Relaxed structures: RuCoNiSi6

Biaxial strain was applied to RuCoNiSi6 in the (0001) plane. Positive strain is tensile. The atoms and the rest of the lattice relaxed, so that the only stress is the imposed one.

RuCoNiSi6 (P3m1), +1% biaxial strain in the (0001) plane, relaxed in PBEsol (VASP):
{"group": "P3m1", "cell": {"a": 3.842, "c": 9.518}, "sites": [["Co", "1a", 0, 0, 0.0091], ["Ni", "1b", "1/3", "2/3", 0.3252], ["Ru", "1c", "2/3", "1/3", 0.6644], ["Si", "1a", 0, 0, 0.2462], ["Si", "1a", 0, 0, 0.7706], ["Si", "1b", "1/3", "2/3", 0.0784], ["Si", "1b", "1/3", "2/3", 0.5713], ["Si", "1c", "2/3", "1/3", 0.4086], ["Si", "1c", "2/3", "1/3", 0.9261]]}

RuCoNiSi6 (P3m1), +2% biaxial strain in the (0001) plane, relaxed in PBEsol (VASP):
{"group": "P3m1", "cell": {"a": 3.88, "c": 9.444}, "sites": [["Co", "1a", 0, 0, 0.0091], ["Ni", "1b", "1/3", "2/3", 0.3252], ["Ru", "1c", "2/3", "1/3", 0.6643], ["Si", "1a", 0, 0, 0.2481], ["Si", "1a", 0, 0, 0.7681], ["Si", "1b", "1/3", "2/3", 0.0762], ["Si", "1b", "1/3", "2/3", 0.5746], ["Si", "1c", "2/3", "1/3", 0.4074], ["Si", "1c", "2/3", "1/3", 0.9269]]}

RuCoNiSi6 (P3m1), +3% biaxial strain in the (0001) plane, relaxed in PBEsol (VASP):
{"group": "P3m1", "cell": {"a": 3.918, "c": 9.374}, "sites": [["Co", "1a", 0, 0, 0.0092], ["Ni", "1b", "1/3", "2/3", 0.3252], ["Ru", "1c", "2/3", "1/3", 0.6639], ["Si", "1a", 0, 0, 0.25], ["Si", "1a", 0, 0, 0.7655], ["Si", "1b", "1/3", "2/3", 0.0741], ["Si", "1b", "1/3", "2/3", 0.5783], ["Si", "1c", "2/3", "1/3", 0.4062], ["Si", "1c", "2/3", "1/3", 0.9276]]}

RuCoNiSi6 (P3m1), +3% biaxial strain in the (0001) plane, other dimensions held, relaxed in PBEsol (VASP):
{"group": "P3m1", "cell": {"a": 3.918, "c": 9.599}, "sites": [["Co", "1a", 0, 0, 0.0089], ["Ni", "1b", "1/3", "2/3", 0.3253], ["Ru", "1c", "2/3", "1/3", 0.664], ["Si", "1a", 0, 0, 0.2473], ["Si", "1a", 0, 0, 0.769], ["Si", "1b", "1/3", "2/3", 0.0766], ["Si", "1b", "1/3", "2/3", 0.5746], ["Si", "1c", "2/3", "1/3", 0.4084], ["Si", "1c", "2/3", "1/3", 0.9258]]}
